Computed properties of LiInI4 (R-3m)

LiInI4 was built from CuInI4 (R-3m; itself made from PbI2 by substitution) by replacing Cu by Li.

Method
We optimised the atoms and lattice with plane-wave PBE+D3(BJ) in our DFT code, keeping the symmetry.

Computing times, on virtual CPUs of a shared Intel Xeon (Granite Rapids) server
Method | k-points | One run
PBE+D3(BJ) (our DFT code) | 9×9×9 | 4.7 min on 2 CPUs
One run is the wall time to compute the 12-atom cell from scratch, at fixed geometry with those k-points, plus any analysis of its bands, orbitals and charges, which differs between methods.

The density of states is a broadened average over interpolated bands, and can be 20% or more from the value at the Fermi level itself. The formation energy's elemental references include the I2 molecule.

Properties
Formation energy (eV/atom): PBE+D3(BJ) gives −0.863
Volume per atom (Å³): PBE+D3(BJ) gives 32.21
Density of states within 0.4 eV of E_F (states/eV per atom): PBE+D3(BJ) gives 0.65

It has no band gap in PBE+D3(BJ), and the states at the Fermi level are mainly I p. Local-orbital optB88-vdW in the program SIESTA disagrees on the volume per atom, giving 34.85 Å³.

Structure
The crystal is trigonal (R-3m). Its primitive cell in POSCAR format:
LiInI4
1.0
-2.1225 3.6762 0
-2.1225 -3.6762 0
2.1225 -1.2254 24.7687
Li In I
2 2 8
Direct
0.1659 0.083 0.2489
0.8341 0.917 0.7511
0 0 0
0 0.5 0.5
0.7154 0.3577 0.0731
0.3827 0.1914 0.5741
0.6173 0.8086 0.4259
0.5442 0.2721 0.8162
0.2846 0.6423 0.9269
0.4558 0.7279 0.1838
0.1265 0.5632 0.6897
0.8735 0.4368 0.3103